Rh2InSn (P4/mmm)

The starting structure is a calculated one from the Alexandria database (agm001220980).

Structure relaxed by r2SCAN in our DFT code. Relaxed separately: the hybrid HSE06 (our DFT code).

Computing times, on virtual CPUs of a shared AMD EPYC server
Method | k-points | One run
r2SCAN (our DFT code) | 9×9×11 | 33 s on 1 CPU
LAK (VASP) | 9×9×11 | not given
HSE06 (our DFT code) | 7×7×9 | 43 s on 2 CPUs
RPA@r2SCAN (VASP) | n/a | not given
PBEsol+DMFT (w2dynamics) | 16×12×12 | not given
One run is the wall time to compute the 4-atom cell from scratch, at fixed geometry with those k-points, plus any analysis of its bands, orbitals and charges, which differs between methods. The RPA's time for a cell covers about twenty starts of its program, on the primitive cell and several k-meshes, which count as one run. DMFT's k-points and times are for primitive cells, which can have fewer atoms, and one run covers its bands and all the iterations of its loop.

The plasma energy is the unscreened one, from the bands' slopes on the Fermi surface, which was sampled on a fine grid of its own, and not on the k-mesh. It is not the plasmon's energy, which is shifted by transitions between bands. Among metals that have been measured, Drude fits to optical data mostly come within 10% of such values for simple and noble metals. They are up to about 40% lower for transition metals and their compounds, and lower still for strongly correlated ones. The mean over directions is a root mean square, and can be far from the value in any one direction: here the values in the basal plane and along c differ by a factor of up to 1.6. The resistivity is only the part that phonons cause in a perfect, ordered crystal, by the Boltzmann equation with harmonic phonons and no thermal expansion. In tests, half of 74 compounds measured 1.1 to 2 times r2SCAN's value, or 1.2 to 2.1 times PBEsol's, in part from their defects. A quarter measured more, carbides often several times as much, and a few about a third less than was computed. The mean over directions is the inverse of the mean conductivity, and is near a polycrystal's value. HSE06 tends to make a metal's bands too wide and its moments too large, so a GGA is often nearer to measurement.

Tetragonal, P4/mmm (No. 123), with a = 4.365 Å, c = 3.498 Å
Rh 2e (0, 1/2, 1/2)
In 1a (0, 0, 0)
Sn 1c (1/2, 1/2, 0)

Property | r2SCAN | HSE06
Formation energy (eV/atom) | −0.419 | −0.592
Volume per atom (Å³) | 16.66 | 16.48
Resistivity from phonons at 300 K (mean over directions), in μΩ cm | 22.4 | n/a
Drude plasma energy (mean over directions), in eV | 5.92 | n/a

It has no band gap in r2SCAN, and the states at the Fermi level are mainly Rh d. It has none in HSE06 either. Dynamical mean-field theory (PBEsol+DMFT in w2dynamics; U = 4.5 eV and J = 0.67 eV on Rh d) describes the paramagnet at 600 K. Such results depend on U and J. The paramagnet is a Fermi liquid. It has a mass enhancement of 1.1 and no large unscreened d moment.

At 0 K, r2SCAN finds no imaginary vibration in a supercell of 144 atoms. The RPA's numerical error is about 5 meV per atom in a crystal with a clear gap and 15 in one without, or at times three times that, so it doesn't resolve smaller differences. In RPA@r2SCAN (VASP), at the r2SCAN geometry, this crystal's formation energy from the elements is −0.462 eV/atom.